Computed properties of Cu2ZnSnS2Te2 (Fmm2)

This crystal was derived from Cu2ZnSnS2Se2 (Fmm2) by replacing Se by Te.

Method
The geometry is from r2SCAN (our DFT code, 500 eV cutoff) under symmetry constraints. Values from the hybrid HSE06 (our DFT code), PBEsol (our DFT code) and the machine-learned potential MACE-MPA-0 follow a separate relaxation.

Computing times, on virtual CPUs of a shared AMD EPYC server
Method | k-points | One run
r2SCAN (our DFT code) | 7×7×7 | 2.8 min on 1 CPU
PBEsol (our DFT code) | 7×7×7 | 1.8 min on 1 CPU
r2SCAN+rVV10 (VASP) | 7×7×7 | not given
TASK (VASP) | 7×7×7 | not given
HSE06 (our DFT code) | 7×7×7 | 76 s on 8 CPUs
MACE-MPA-0 | n/a | under 1 s on 1 CPU
One run is the wall time to compute the 8-atom cell from scratch, at fixed geometry with those k-points, plus any analysis of its bands, orbitals and charges, which differs between methods.

Spin-orbit coupling is left out of the properties listed below, though the crystal holds Te. The formation energy's elemental references include the S8 molecule.

Structure
The crystal is orthorhombic, Fmm2 (No. 42), with a = 8.078 Å, b = 8.231 Å, c = 11.556 Å. Its sites are S 8d (0.246, 0, 0.1027); Cu 8b (1/4, 1/4, 0.0097); Zn 4a (0, 0, 0.2176); Te 8c (0, 0.235, 0.3720); Sn 4a (0, 0, 0.7285). Zn has 2 S at 2.39 and 2 Te at 2.63 Å; Cu has 2 S at 2.32 and 2 Te at 2.57 Å; Sn has 2 S at 2.51 and 2 Te at 2.74 Å.

Stability
At 0 K, r2SCAN finds no imaginary vibration at the zone centre.

Properties
Property | r2SCAN | HSE06 | PBEsol | MACE-MPA-0
Band gap (eV) | 0.00 | 0.53 | 0.00 | n/a
Formation energy (eV/atom) | −0.376 | −0.418 | −0.282 | −0.319
Volume per atom (Å³) | 24.01 | 24.35 | 23.44 | 24.81
Bulk modulus (GPa) | n/a | n/a | 64 | 50
Harmonic-mean electron mass (m_e) | n/a | 0.121 | n/a | n/a
Harmonic-mean hole mass (m_e) | n/a | 0.25 | n/a | n/a
Shear modulus (GPa) | n/a | n/a | 24 | 18
Debye temperature from elasticity (K) | n/a | n/a | 243 | 211

It has no band gap in r2SCAN.